Relaxed structures: BiFeO3

Biaxial strain was applied to BiFeO3 in the (0001) plane. Positive strain is tensile. The atoms and the rest of the lattice relaxed, so that the only stress is the imposed one.

BiFeO3 (R3c), -0.75% biaxial strain in the (0001) plane, spin-polarized, relaxed in PBEsol (VASP):
{"group": "R3c", "cell": {"a": 5.503, "c": 13.726}, "sites": [["Bi", "6a", 0, 0, 0.0045], ["Fe", "6a", 0, 0, 0.2778], ["O", "18b", 0.0172, 0.4359, 0.0469]]}

BiFeO3 (R3c), +0.75% biaxial strain in the (0001) plane, spin-polarized, relaxed in PBEsol (VASP):
{"group": "R3c", "cell": {"a": 5.586, "c": 13.547}, "sites": [["Bi", "6a", 0, 0, 0.4956], ["Fe", "6a", 0, 0, 0.2233], ["O", "18b", 0.1019, 0.3509, 0.286]]}

BiFeO3 (R3c), +1.5% biaxial strain in the (0001) plane, spin-polarized, relaxed in PBEsol (VASP):
{"group": "R3c", "cell": {"a": 5.628, "c": 13.466}, "sites": [["Bi", "6a", 0, 0, 0.4957], ["Fe", "6a", 0, 0, 0.2239], ["O", "18b", 0.1018, 0.351, 0.2858]]}

BiFeO3 (R3c), +1.5% biaxial strain in the (0001) plane, other dimensions held, spin-polarized, relaxed in PBEsol (VASP):
{"group": "R3c", "cell": {"a": 5.628, "c": 13.632}, "sites": [["Bi", "6a", 0, 0, 0.4974], ["Fe", "6a", 0, 0, 0.2235], ["O", "18b", 0.1024, 0.3506, 0.2853]]}
